Relaxed structures: Cd3S2Se

Biaxial strain was applied to Cd3S2Se in the (10-10) plane. Positive strain is tensile. The atoms and the rest of the lattice relaxed, so that the only stress is the imposed one.

Cd3S2Se (P3m1), -1% biaxial strain in the (10-10) plane, relaxed in PBEsol (GPAW):
{"group": "Cm", "cell": {"a": 7.314, "b": 4.133, "c": 20.228, "beta": 90.05}, "sites": [["Cd", "2a", 0.1667, 0.5, 0.3354], ["Cd", "2a", 0.1673, 0.5, 0.9973], ["Cd", "2a", 0.1675, 0.5, 0.6592], ["Cd", "2a", 0.333, 0, 0.1738], ["Cd", "2a", 0.333, 0, 0.8358], ["Cd", "2a", 0.3332, 0, 0.4973], ["S", "2a", 0.1634, 0.5, 0.4599], ["S", "2a", 0.3363, 0, 0.2979], ["S", "2a", 0.3369, 0, 0.9599], ["S", "2a", 0.3371, 0, 0.6218], ["Se", "2a", 0.1628, 0.5, 0.127], ["Se", "2a", 0.1629, 0.5, 0.7889]]}

Cd3S2Se (P3m1), -2% biaxial strain in the (10-10) plane, relaxed in PBEsol (GPAW):
{"group": "Cm", "cell": {"a": 7.397, "b": 4.092, "c": 20.024, "beta": 90.1}, "sites": [["Cd", "2a", 0.1668, 0.5, 0.335], ["Cd", "2a", 0.168, 0.5, 0.9968], ["Cd", "2a", 0.1686, 0.5, 0.6586], ["Cd", "2a", 0.3322, 0, 0.1735], ["Cd", "2a", 0.3327, 0, 0.8354], ["Cd", "2a", 0.3329, 0, 0.4968], ["S", "2a", 0.16, 0.5, 0.4603], ["S", "2a", 0.3394, 0, 0.2985], ["S", "2a", 0.3404, 0, 0.9603], ["S", "2a", 0.341, 0, 0.6222], ["Se", "2a", 0.1587, 0.5, 0.1273], ["Se", "2a", 0.1592, 0.5, 0.7892]]}

Cd3S2Se (P3m1), -3% biaxial strain in the (10-10) plane, relaxed in PBEsol (GPAW):
{"group": "Cm", "cell": {"a": 7.482, "b": 4.05, "c": 19.82, "beta": 90.16}, "sites": [["Cd", "2a", 0.1668, 0.5, 0.3346], ["Cd", "2a", 0.1688, 0.5, 0.9963], ["Cd", "2a", 0.1701, 0.5, 0.658], ["Cd", "2a", 0.3309, 0, 0.1732], ["Cd", "2a", 0.3324, 0, 0.835], ["Cd", "2a", 0.3328, 0, 0.4963], ["S", "2a", 0.1568, 0.5, 0.4609], ["S", "2a", 0.3423, 0, 0.2991], ["S", "2a", 0.344, 0, 0.9609], ["S", "2a", 0.3453, 0, 0.6226], ["Se", "2a", 0.1541, 0.5, 0.1277], ["Se", "2a", 0.1556, 0.5, 0.7895]]}

Cd3S2Se (P3m1), -3% biaxial strain in the (10-10) plane, other dimensions held, relaxed in PBEsol (GPAW):
{"group": "Cm", "cell": {"a": 7.232, "b": 4.05, "c": 19.82, "beta": 90.0}, "sites": [["Cd", "2a", 0.1674, 0.5, 0.3352], ["Cd", "2a", 0.1689, 0.5, 0.9968], ["Cd", "2a", 0.1694, 0.5, 0.6586], ["Cd", "2a", 0.3309, 0, 0.174], ["Cd", "2a", 0.3315, 0, 0.8358], ["Cd", "2a", 0.3323, 0, 0.4969], ["S", "2a", 0.161, 0.5, 0.4602], ["S", "2a", 0.3388, 0, 0.2985], ["S", "2a", 0.3401, 0, 0.9603], ["S", "2a", 0.3406, 0, 0.622], ["Se", "2a", 0.1593, 0.5, 0.1269], ["Se", "2a", 0.1599, 0.5, 0.7887]]}
